Relaxed structures: Co3Si

In Co3Si, one Si atom in 6 was replaced by Zn or In. All runs used one cell of 24 atoms, in which the atoms and the lattice relaxed.

Zn substituting for Si in Co3Si (P63/mmc), 1 in 6, spin-polarized, relaxed in r2SCAN (doubtful: the cells may be in different spin or electronic states, so their differences needn't come from the stated change):
{"group": "R32", "cell": {"a": 8.563, "c": 12.161}, "sites": [["Co", "9d", 0, 0.8331, 0], ["Co", "9e", 0, 0.4927, 0.5], ["Co", "18f", 0.0019, 0.5016, 0.1679], ["Co", "18f", 0.0026, 0.8364, 0.3295], ["Si", "6c", 0, 0, 0.1597], ["Si", "9d", 0, 0.332, 0], ["Zn", "3b", 0, 0, 0.5]]}

Zn substituting for Si in Co3Si (P63/mmc), 1 in 6, spin-polarized, relaxed in PBEsol:
{"group": "R32", "cell": {"a": 8.541, "c": 11.86}, "sites": [["Co", "9d", 0, 0.8343, 0], ["Co", "9e", 0, 0.497, 0.5], ["Co", "18f", 0, 0.8342, 0.3305], ["Co", "18f", 0.0028, 0.5014, 0.8325], ["Si", "6c", 0, 0, 0.1642], ["Si", "9d", 0, 0.3346, 0], ["Zn", "3b", 0, 0, 0.5]]}

In substituting for Si in Co3Si (P63/mmc), 1 in 6, spin-polarized, relaxed in r2SCAN (doubtful: the cells may be in different spin or electronic states, so their differences needn't come from the stated change):
{"group": "R32", "cell": {"a": 8.608, "c": 12.379}, "sites": [["Co", "9d", 0, 0.493, 0], ["Co", "9e", 0, 0.8356, 0.5], ["Co", "18f", 0.0012, 0.8315, 0.1731], ["Co", "18f", 0.014, 0.5069, 0.3313], ["In", "3a", 0, 0, 0], ["Si", "6c", 0, 0, 0.3356], ["Si", "9e", 0, 0.336, 0.5]]}

In substituting for Si in Co3Si (P63/mmc), 1 in 6, spin-polarized, relaxed in PBEsol:
{"group": "R32", "cell": {"a": 8.601, "c": 11.996}, "sites": [["Co", "9d", 0, 0.8353, 0], ["Co", "9e", 0, 0.4958, 0.5], ["Co", "18f", 0.0012, 0.831, 0.6736], ["Co", "18f", 0.0115, 0.5054, 0.8311], ["In", "3b", 0, 0, 0.5], ["Si", "6c", 0, 0, 0.1646], ["Si", "9d", 0, 0.3366, 0]]}
